Relaxed structures: Pb3Sn2Se4Te

In Pb3Sn2Se4Te, every Pb atom was replaced by Ge, Cd or Hg. Each began in the structure of Pb3Sn2Se4Te, and the atoms and the lattice relaxed within its symmetry.

Pb3Sn2Se4Te (R3m), relaxed in r2SCAN+rVV10:
{"group": "R3m", "cell": {"a": 4.348, "c": 53.284}, "sites": [["Pb", "3a", 0, 0, 0.4032], ["Pb", "3a", 0, 0, 0.8028], ["Pb", "3a", 0, 0, 0.9949], ["Se", "3a", 0, 0, 0.1034], ["Se", "3a", 0, 0, 0.2955], ["Se", "3a", 0, 0, 0.5034], ["Se", "3a", 0, 0, 0.8995], ["Sn", "3a", 0, 0, 0.2008], ["Sn", "3a", 0, 0, 0.597], ["Te", "3a", 0, 0, 0.6995]]}

Pb3Sn2Se4Te (R3m), relaxed in HSE03:
{"group": "R3m", "cell": {"a": 4.369, "c": 53.613}, "sites": [["Pb", "3a", 0, 0, 0.0052], ["Pb", "3a", 0, 0, 0.1977], ["Pb", "3a", 0, 0, 0.5973], ["Se", "3a", 0, 0, 0.1001], ["Se", "3a", 0, 0, 0.4965], ["Se", "3a", 0, 0, 0.7039], ["Se", "3a", 0, 0, 0.8965], ["Sn", "3a", 0, 0, 0.4031], ["Sn", "3a", 0, 0, 0.7995], ["Te", "3a", 0, 0, 0.3003]]}

Ge3Sn2Se4Te (R3m), relaxed in PBEsol:
{"group": "R3m", "cell": {"a": 4.08, "c": 50.773}, "sites": [["Ge", "3a", 0, 0, 0.4017], ["Ge", "3a", 0, 0, 0.7961], ["Ge", "3a", 0, 0, 0.9989], ["Se", "3a", 0, 0, 0.1023], ["Se", "3a", 0, 0, 0.305], ["Se", "3a", 0, 0, 0.4968], ["Se", "3a", 0, 0, 0.9009], ["Sn", "3a", 0, 0, 0.1954], ["Sn", "3a", 0, 0, 0.5997], ["Te", "3a", 0, 0, 0.7032]]}

Cd3Sn2Se4Te (R3m), relaxed in PBEsol:
{"group": "R3m", "cell": {"a": 4.137, "c": 50.167}, "sites": [["Cd", "3a", 0, 0, 0.4033], ["Cd", "3a", 0, 0, 0.7985], ["Cd", "3a", 0, 0, 0], ["Se", "3a", 0, 0, 0.1014], ["Se", "3a", 0, 0, 0.302], ["Se", "3a", 0, 0, 0.4963], ["Se", "3a", 0, 0, 0.8991], ["Sn", "3a", 0, 0, 0.1975], ["Sn", "3a", 0, 0, 0.6009], ["Te", "3a", 0, 0, 0.7011]]}

Hg3Sn2Se4Te (R3m), unstable to distortion according to a learned potential, relaxed in PBEsol:
{"group": "R3m", "cell": {"a": 4.15, "c": 50.181}, "sites": [["Hg", "3a", 0, 0, 0.0003], ["Hg", "3a", 0, 0, 0.4031], ["Hg", "3a", 0, 0, 0.798], ["Se", "3a", 0, 0, 0.102], ["Se", "3a", 0, 0, 0.2998], ["Se", "3a", 0, 0, 0.4988], ["Se", "3a", 0, 0, 0.8993], ["Sn", "3a", 0, 0, 0.1975], ["Sn", "3a", 0, 0, 0.6006], ["Te", "3a", 0, 0, 0.7006]]}

Hg3Sn2Se4Te (R3m), unstable to distortion according to a learned potential, relaxed in r2SCAN+rVV10:
{"group": "R3m", "cell": {"a": 4.179, "c": 50.404}, "sites": [["Hg", "3a", 0, 0, 0.2022], ["Hg", "3a", 0, 0, 0.5971], ["Hg", "3a", 0, 0, 0.9995], ["Se", "3a", 0, 0, 0.1006], ["Se", "3a", 0, 0, 0.5007], ["Se", "3a", 0, 0, 0.7007], ["Se", "3a", 0, 0, 0.8979], ["Sn", "3a", 0, 0, 0.3994], ["Sn", "3a", 0, 0, 0.8024], ["Te", "3a", 0, 0, 0.2994]]}

Hg3Sn2Se4Te (R3m), unstable to distortion according to a learned potential, relaxed in HSE03:
{"group": "R3m", "cell": {"a": 4.201, "c": 50.73}, "sites": [["Hg", "3a", 0, 0, 0.2021], ["Hg", "3a", 0, 0, 0.5974], ["Hg", "3a", 0, 0, 0.9997], ["Se", "3a", 0, 0, 0.1005], ["Se", "3a", 0, 0, 0.5008], ["Se", "3a", 0, 0, 0.7004], ["Se", "3a", 0, 0, 0.8978], ["Sn", "3a", 0, 0, 0.3994], ["Sn", "3a", 0, 0, 0.8023], ["Te", "3a", 0, 0, 0.2996]]}

Cd3Sn2Se4Te (R3m), held on the lattice of Pb3Sn2Se4Te, relaxed in r2SCAN:
{"group": "R3m", "cell": {"a": 4.374, "c": 53.608}, "sites": [["Cd", "3a", 0, 0, 0.3967], ["Cd", "3a", 0, 0, 0.7922], ["Cd", "3a", 0, 0, 0.9936], ["Se", "3a", 0, 0, 0.1065], ["Se", "3a", 0, 0, 0.308], ["Se", "3a", 0, 0, 0.5011], ["Se", "3a", 0, 0, 0.9042], ["Sn", "3a", 0, 0, 0.1944], ["Sn", "3a", 0, 0, 0.5976], ["Te", "3a", 0, 0, 0.7057]]}

Cd3Sn2Se4Te (R3m), held on the lattice of Pb3Sn2Se4Te, relaxed in PBEsol:
{"group": "R3m", "cell": {"a": 4.317, "c": 52.923}, "sites": [["Cd", "3a", 0, 0, 0.0043], ["Cd", "3a", 0, 0, 0.2059], ["Cd", "3a", 0, 0, 0.6016], ["Se", "3a", 0, 0, 0.0971], ["Se", "3a", 0, 0, 0.5001], ["Se", "3a", 0, 0, 0.6939], ["Se", "3a", 0, 0, 0.8951], ["Sn", "3a", 0, 0, 0.4012], ["Sn", "3a", 0, 0, 0.8045], ["Te", "3a", 0, 0, 0.2963]]}
